Relaxed structures: InSbTe3

Biaxial strain was applied to a sheet of InSbTe3 in its plane. Positive strain is tensile. Only the atoms relaxed in the strained cells.

A sheet of InSbTe3, relaxed in PBE (GPAW):
10
Lattice="4.3098 0 0 0 7.3526 0 0 0 20.2055" pbc="T T F"
Te 0 1.225 6.477
Te 2.155 4.918 6.508
Sb 2.155 0.018 8.124
In 0 3.718 8.111
Te 2.155 2.617 10.062
Te 0 6.108 10.143
Sb 0 1.354 12.081
In 2.155 5.007 12.095
Te 2.155 0.147 13.728
Te 0 3.807 13.697

A sheet of InSbTe3, -3% biaxial strain in its plane, relaxed in PBE (GPAW):
10
Lattice="4.1805 0 0 0 7.1313 0 0 0 20.2055" pbc="T T F"
Te 0 1.205 6.364
Te 2.09 4.751 6.407
Sb 2.09 0.013 8.048
In 0 3.61 8.094
Te 2.09 2.51 10.063
Te 0 5.952 10.142
In 2.09 4.851 12.112
Sb 0 1.317 12.157
Te 2.09 0.125 13.842
Te 0 3.711 13.799

A sheet of InSbTe3, -1.5% biaxial strain in its plane, relaxed in PBE (GPAW):
10
Lattice="4.2452 0 0 0 7.2416 0 0 0 20.2055" pbc="T T F"
Te 0 1.212 6.42
Te 2.123 4.833 6.457
Sb 2.123 0.015 8.089
In 0 3.662 8.099
Te 2.123 2.564 10.062
Te 0 6.029 10.144
Sb 0 1.337 12.117
In 2.123 4.931 12.106
Te 0 3.759 13.749
Te 2.123 0.14 13.785

A sheet of InSbTe3, +1.5% biaxial strain in its plane, relaxed in PBE (GPAW):
10
Lattice="4.3745 0 0 0 7.4621 0 0 0 20.2055" pbc="T T F"
Te 0 1.248 6.533
Te 2.187 5.003 6.56
In 0 3.779 8.129
Sb 2.187 0.024 8.153
Te 2.187 2.667 10.068
Te 0 6.188 10.138
Sb 0 1.368 12.052
In 2.187 5.075 12.076
Te 0 3.852 13.645
Te 2.187 0.144 13.672

A sheet of InSbTe3, +3% biaxial strain in its plane, relaxed in PBE (GPAW):
10
Lattice="4.4391 0 0 0 7.5724 0 0 0 20.2055" pbc="T T F"
Te 0 1.278 6.591
Te 2.22 5.094 6.612
In 0 3.847 8.15
Sb 2.22 0.033 8.181
Te 2.22 2.719 10.076
Te 0 6.266 10.13
Sb 0 1.38 12.024
In 2.22 5.139 12.056
Te 2.22 0.135 13.614
Te 0 3.891 13.594
